Relaxed structures: InVO3

In InVO3, a fraction x of the V atoms was replaced by Nb. Every composition used one cell of 10 atoms with 2 of these sites, and the atoms and the lattice relaxed.

InNbO3 (R3m), unstable to distortion according to a learned potential, relaxed in PBEsol (VASP):
{"group": "R3m", "cell": {"a": 5.734, "c": 7.043}, "sites": [["In", "3a", 0, 0, 0.2231], ["Nb", "3a", 0, 0, 0.7236], ["O", "9b", 0.001, 0.5005, 0.1844]]}
